Orthorhombic Cu2HgTiS2Se2 from first principles

Cu2HgTiS2Se2 was built from Cu2HgGeS2Se2 (Fmm2) by replacing Ge by Ti.

Method
The geometry is from r2SCAN (VASP, 500 eV cutoff) under symmetry constraints. Single-point runs followed with the hybrid HSE06 (VASP). Values from PBEsol (VASP) follow a separate relaxation.

Computing times, on virtual CPUs of a shared Intel Xeon server
Method | k-points | One run
r2SCAN (VASP) | 8×8×8 | not given
r2SCAN (GPAW) | 8×8×8 | 13 min on 8 CPUs
PBEsol (VASP) | 8×8×8 | not given
v2-sregTM (VASP) | 8×8×8 | not given
B3PW91 (VASP) | 4×4×4 | not given
HSE06 (VASP) | 4×4×4 | not given
One run is the wall time to compute the 8-atom cell from scratch, at fixed geometry with those k-points, plus any analysis of its bands, orbitals and charges, which differs between methods.

Spin-orbit coupling is left out of the properties listed below, though the crystal holds Hg. The formation energy's elemental references include the S8 molecule.

Properties
Property | r2SCAN | HSE06 | PBEsol
Band gap (eV) | 0.34 | 1.08 | 0.17
Formation energy (eV/atom) | −0.649 | n/a | −0.527
Volume per atom (Å³) | 21.75 | n/a | 21.17
Harmonic-mean electron mass (m_e) | 0.643 | n/a | n/a

In r2SCAN the gap is indirect; the valence edge is mainly Cu d and S p; the conduction edge is mainly Ti d and Hg s. The hybrid B3PW91 in the program VASP disagrees on the band gap, giving 1.38 eV.

Stability
At 0 K, the machine-learned potential SevenNet-0 finds no imaginary vibration in a supercell of 64 atoms.

Structure
The crystal is orthorhombic (Fmm2). Its primitive cell in fractional coordinates:
a, b, c = 6.786, 6.79, 5.624 Å; α, β, γ = 65.49°, 65.57°, 48.94°
S 0.6301 0.1657 0.3699
S 0.1657 0.6301 0.8343
Cu 0.4989 0.4989 0.0011
Cu 0.9989 0.9989 0.5011
Ti 0.274 0.274 0.726
Se 0.3518 0.9007 0.0993
Se 0.9007 0.3518 0.6482
Hg 0.7611 0.7611 0.2389

Ti has 2 S at 2.30 and 2 Se at 2.42 Å; Cu has 2 S at 2.28 and 2 Se at 2.44 Å; Hg has 2 S at 2.61 and 2 Se at 2.64 Å.